Relaxed structures: HgMg4ZnS4Se2

In HgMg4ZnS4Se2, one S atom in 8 (site 1 of 4) was replaced by N, I or Bi. All runs used one cell of 24 atoms, in which the atoms and the lattice relaxed.

N substituting for S (site 1 of 4) in HgMg4ZnS4Se2 (Cm), 1 in 8, relaxed in r2SCAN:
24
Lattice="3.892 0.0097 6.5496 3.8902 -0.0111 -6.5486 1.944 10.6646 0.0745" pbc="T T T"
Se 5.864 6.15 -4.092
S 3.94 2.34 -3.91
Mg 3.905 4.727 -3.286
Zn 6.166 8.569 -3.246
Se 5.835 0.999 -0.911
S 3.892 4.818 -0.856
S 7.776 4.802 -0.843
S 5.812 8.342 -0.847
Se 1.948 0.936 -0.746
Mg 1.939 6.052 -0.108
Mg 5.838 6.052 -0.09
Hg 3.906 2.513 0.1
Hg 7.765 2.49 0.122
Mg 7.781 9.292 0.195
Mg 3.89 9.225 0.511
Se 5.805 6.137 2.475
S 3.848 2.314 2.62
N 3.889 9.431 2.553
S 7.784 9.396 2.615
Mg 1.943 0.731 3.002
Mg 5.846 1.052 3.2
Mg 3.871 4.672 3.272
Zn 5.502 8.577 3.302
S 5.86 8.356 5.698

N substituting for S (site 1 of 4) in HgMg4ZnS4Se2 (Cm), 1 in 8, relaxed in PBE:
24
Lattice="3.9262 0.0164 6.6012 3.9255 -0.0172 -6.6008 1.9623 10.7472 0.0853" pbc="T T T"
Se 5.916 6.193 -4.12
S 3.976 2.354 -3.942
Mg 3.94 4.755 -3.304
Zn 6.222 8.642 -3.259
Se 5.886 1.004 -0.918
S 3.928 4.857 -0.858
Se 1.964 0.937 -0.76
S 7.847 4.842 -0.848
S 5.865 8.406 -0.835
Mg 1.957 6.096 -0.108
Mg 5.892 6.095 -0.089
Hg 3.935 2.527 0.101
Hg 7.839 2.507 0.121
Mg 7.852 9.357 0.211
Mg 3.926 9.29 0.529
Se 5.857 6.187 2.5
S 3.88 2.335 2.641
N 3.925 9.514 2.583
S 7.854 9.477 2.645
Mg 1.96 0.746 3.024
Mg 5.897 1.068 3.211
Mg 3.906 4.708 3.303
Zn 5.554 8.659 3.34
S 5.913 8.427 5.761

I substituting for S (site 1 of 4) in HgMg4ZnS4Se2 (Cm), 1 in 8, relaxed in r2SCAN:
24
Lattice="4.1809 -0.0465 6.7468 4.1213 0.0756 -6.7098 2.1133 10.692 -0.0304" pbc="T T T"
Se 6.31 5.972 -4.295
S 4.137 2.374 -4.141
Mg 4.164 4.728 -3.533
Zn 5.941 8.104 -3.239
Mg 6.125 1.511 -3.055
S 4.248 5.23 -1.174
S 6.32 8.34 -0.953
Se 2.225 1.118 -0.905
S 8.378 4.872 -0.802
Se 5.97 1.23 -0.535
Mg 4.194 9.391 -0.353
Mg 2.159 5.947 -0.192
Mg 6.305 5.991 -0.18
Hg 8.314 2.267 -0.109
Mg 8.344 9.457 -0.015
Hg 3.788 3.037 0.43
Se 6.239 5.947 2.427
I 4.207 9.423 2.526
S 8.378 9.322 2.553
S 4.167 2.267 3.009
Mg 6.286 1.103 3.289
Mg 4.232 4.655 3.467
Zn 6.606 8.088 3.484
S 6.262 8.278 5.778

I substituting for S (site 1 of 4) in HgMg4ZnS4Se2 (Cm), 1 in 8, relaxed in PBE:
24
Lattice="4.2072 -0.0443 6.7883 4.1764 0.0512 -6.7693 2.105 10.8347 -0.0127" pbc="T T T"
Se 6.333 6.038 -4.304
S 4.171 2.414 -4.145
Mg 4.178 4.783 -3.498
Zn 5.978 8.218 -3.272
Mg 6.223 1.52 -3.152
S 4.226 5.243 -1.103
S 6.339 8.424 -0.958
Se 2.213 1.121 -0.9
S 8.41 4.94 -0.803
Se 6.101 1.156 -0.622
Mg 4.204 9.505 -0.366
Mg 2.127 6.039 -0.167
Mg 6.315 6.062 -0.172
Hg 8.399 2.337 -0.073
Mg 8.404 9.52 -0.024
Hg 4.011 2.914 0.322
Se 6.277 6.025 2.462
I 4.217 9.552 2.542
S 8.422 9.461 2.569
S 4.212 2.362 2.975
Mg 6.322 1.131 3.323
Mg 4.239 4.75 3.511
Zn 6.646 8.197 3.511
S 6.288 8.368 5.827

Bi substituting for S (site 1 of 4) in HgMg4ZnS4Se2 (Cm), 1 in 8, spin-polarized, relaxed in r2SCAN:
24
Lattice="4.1755 -0.1369 6.6428 4.1619 0.1404 -6.6344 2.0889 10.7446 -0.1633" pbc="T T T"
Se 6.2 6.009 -4.174
S 4.094 2.483 -4.126
Mg 6.271 1.574 -3.534
Mg 4.122 4.789 -3.329
Zn 6.101 8.352 -3.323
Se 6.269 1.033 -0.954
Se 2.071 1.235 -0.965
S 4.175 4.893 -0.879
S 8.329 4.966 -0.895
S 2.133 8.316 -0.914
S 6.207 8.349 -0.932
Mg 4.161 9.564 -0.371
Hg 8.274 2.557 -0.057
Mg 2.106 5.987 -0.117
Mg 6.228 6.026 -0.143
Mg 8.343 9.338 -0.101
Hg 4.228 2.468 -0.033
Se 6.302 5.947 2.435
S 8.347 9.334 2.426
S 4.262 2.412 2.541
Bi 4.177 9.365 2.515
Mg 6.255 1.033 3.123
Mg 4.208 4.762 3.286
Zn 6.415 8.254 3.348

Bi substituting for S (site 1 of 4) in HgMg4ZnS4Se2 (Cm), 1 in 8, spin-polarized, relaxed in PBE:
24
Lattice="4.2124 -0.1321 6.6939 4.2 0.1385 -6.6862 2.1114 10.8334 -0.1574" pbc="T T T"
S 4.129 2.508 -4.158
Se 6.258 6.054 -4.201
Mg 6.33 1.605 -3.577
Mg 4.158 4.828 -3.35
Zn 6.156 8.423 -3.346
Se 6.325 1.04 -0.978
Se 2.095 1.23 -0.967
S 4.213 4.938 -0.883
S 8.407 5.007 -0.894
S 2.152 8.383 -0.908
S 6.269 8.414 -0.928
Mg 4.202 9.623 -0.358
Hg 8.353 2.565 -0.062
Mg 2.126 6.035 -0.115
Mg 6.285 6.072 -0.144
Mg 8.419 9.414 -0.101
Hg 4.27 2.488 -0.037
S 8.424 9.429 2.443
Se 6.357 6.003 2.459
S 4.306 2.442 2.56
Bi 4.214 9.459 2.558
Mg 6.312 1.051 3.149
Mg 4.248 4.805 3.322
Zn 6.479 8.334 3.379
